Relaxed structures: ScSbO4

One point defect at a time was put into ScSbO4: O vacancy (next to 2 Sb and 1 Sc); Sb vacancy. The perfect cell has 24 atoms. Its lattice was held, and the atoms relaxed.

ScSbO4 (P21/c), relaxed in HSE06:
{"group": "P2_1/c", "cell": {"a": 5.695, "b": 4.726, "c": 5.644, "beta": 111.74}, "sites": [["O", "4e", 0.1706, 0.1789, 0.364], ["O", "4e", 0.3576, 0.7111, 0.6685], ["Sb", "2d", 0.5, 0, 0.5], ["Sc", "2a", 0, 0, 0]]}

A neutral O vacancy (next to 2 Sb and 1 Sc) in ScSbO4 (P21/c), 24-atom cell, relaxed in HSE06:
23
Lattice="3.6143 0 5.2357 -2.0808 4.7256 5.2466 -2.0808 -4.7256 5.2466" pbc="T T T"
O 0.691 -1.337 3.478
O -0.803 1.595 4.495
Sc -2.065 -4.684 5.231
Sc -2.064 -0.014 5.278
Sb 0.768 2.338 5.294
O -0.387 -1.009 6.087
O -0.366 3.781 6.087
O 0.788 1.307 6.958
O -1.883 0.847 7.143
O -1.846 -3.824 7.155
Sc 2.344 2.17 7.85
Sc -3.082 2.395 7.855
Sb -0.458 -0.251 8.031
O 1.402 -0.783 8.584
O -0.133 -3.677 9.569
O -0.1 1.033 9.633
O -2.853 1.499 9.746
Sb -1.279 2.388 10.476
O 0.29 -1.547 11.232
O 0.308 3.259 11.188
O -1.183 1.412 12.24
Sb -2.326 0.031 13.092
O -0.73 -0.839 13.807

A neutral O vacancy (next to 2 Sb and 1 Sc) in ScSbO4 (P21/c), 24-atom cell, relaxed in PBEsol:
23
Lattice="3.6255 0 5.2589 -2.083 4.7277 5.2669 -2.083 -4.7277 5.2669" pbc="T T T"
O 0.672 -1.34 3.493
O -0.818 1.566 4.508
Sc -2.073 -4.679 5.263
Sc -2.068 -0.02 5.304
O -0.408 -1.021 6.112
O -0.396 3.781 6.118
O 0.783 1.303 6.965
O -1.848 -3.804 7.181
O -1.903 0.848 7.167
Sc 2.326 2.15 7.887
Sc -3.087 2.391 7.891
Sb -0.419 -0.205 8.032
O 1.422 -0.79 8.629
O -0.101 -3.685 9.614
O -0.063 1.045 9.667
O -2.851 1.481 9.774
Sb -1.307 -2.347 10.527
Sb -1.274 2.385 10.521
O 0.308 -1.539 11.307
O 0.314 3.273 11.255
O -1.157 1.406 12.294
Sb -2.323 0.026 13.15
O -0.719 -0.86 13.885

A neutral O vacancy (next to 2 Sb and 1 Sc) in ScSbO4 (P21/c), 24-atom cell, relaxed in r2SCAN:
23
Lattice="3.6263 0 5.2527 -2.0805 4.7301 5.2587 -2.0805 -4.7301 5.2587" pbc="T T T"
O 0.687 -1.339 3.494
O -0.812 1.577 4.512
Sc -2.07 -4.685 5.253
Sc -2.062 -0.017 5.295
O -0.39 -1.02 6.109
O -0.378 3.78 6.115
O 0.782 1.307 6.953
O -1.844 -3.82 7.179
O -1.892 0.843 7.168
Sc 2.334 2.156 7.877
Sc -3.083 2.393 7.878
Sb -0.419 -0.212 8.025
O 1.42 -0.783 8.607
O -0.114 -3.687 9.595
O -0.077 1.045 9.65
O -2.848 1.494 9.773
Sb -1.301 -2.352 10.517
Sb -1.271 2.387 10.506
O 0.316 3.265 11.227
O 0.309 -1.546 11.276
O -1.165 1.404 12.27
Sb -2.319 0.026 13.13
O -0.719 -0.851 13.852

A neutral Sb vacancy in ScSbO4 (P21/c), 24-atom cell, spin-polarized, relaxed in HSE06:
23
Lattice="3.6143 0 5.2357 -2.0808 4.7256 5.2466 -2.0808 -4.7256 5.2466" pbc="T T T"
O 0.761 -1.204 3.632
O -0.739 -3.13 4.419
O -0.779 1.304 4.467
Sc -2.064 -0.152 5.251
Sb 0.588 2.395 5.355
O -0.666 3.593 6.078
O -0.416 -1.119 6.213
O -1.954 -3.569 6.905
O 0.79 1.309 7.042
O -1.873 0.82 7.116
Sc -2.824 2.538 7.726
Sb -0.322 -0.08 7.919
Sc 2.441 2.281 7.943
O 1.313 -0.936 8.559
O 0.953 3.64 8.744
O -1.592 -1.311 8.82
O -0.115 0.952 9.655
O -0.022 -3.421 9.807
Sc -4.029 0.067 10.424
Sb -1.249 2.376 10.497
O 0.307 3.311 11.141
O 0.16 -1.492 11.313
O -1.003 1.335 12.228

A neutral Sb vacancy in ScSbO4 (P21/c), 24-atom cell, spin-polarized, relaxed in PBEsol:
23
Lattice="3.6255 0 5.2589 -2.083 4.7277 5.2669 -2.083 -4.7277 5.2669" pbc="T T T"
O 0.855 -1.317 3.613
O -0.8 1.277 4.528
Sc -2.041 -0.216 5.261
Sb 0.566 2.39 5.414
O -0.725 3.605 6.139
O -0.402 -1.141 6.219
O -2.234 -3.512 6.797
O -1.862 0.791 7.115
O 0.742 1.33 7.124
Sc -2.71 2.587 7.696
Sb -0.319 -0.143 7.955
Sc 2.372 2.263 8.06
O 1.376 -0.949 8.567
O 0.95 3.666 8.823
O -1.624 -1.359 8.861
O -2.786 1.575 9.638
O -0.072 0.866 9.698
O 0.019 -3.35 9.993
Sc -4.057 0.162 10.389
Sb -1.206 2.333 10.522
O 0.399 3.308 11.086
O 0.08 -1.379 11.471
O -0.875 1.454 12.28

A neutral Sb vacancy in ScSbO4 (P21/c), 24-atom cell, spin-polarized, relaxed in r2SCAN:
23
Lattice="3.6263 0 5.2527 -2.0805 4.7301 5.2587 -2.0805 -4.7301 5.2587" pbc="T T T"
O 0.792 -1.228 3.632
O -0.781 1.286 4.497
Sc -2.048 -0.194 5.253
Sb 0.575 2.392 5.393
O -0.703 3.585 6.127
O -0.41 -1.14 6.237
O -2.018 -3.564 6.894
O -1.872 0.806 7.118
O 0.774 1.314 7.085
Sc -2.743 2.584 7.689
Sb -0.325 -0.102 7.948
Sc 2.427 2.256 8.001
O 1.336 -0.947 8.564
O 0.956 3.666 8.773
O -1.619 -1.312 8.866
O -0.096 0.923 9.691
O -2.804 1.606 9.656
O -0.011 -3.4 9.881
Sc -4.023 0.114 10.414
Sb -1.229 2.375 10.509
O 0.34 3.333 11.114
O 0.153 -1.483 11.376
O -0.954 1.378 12.259
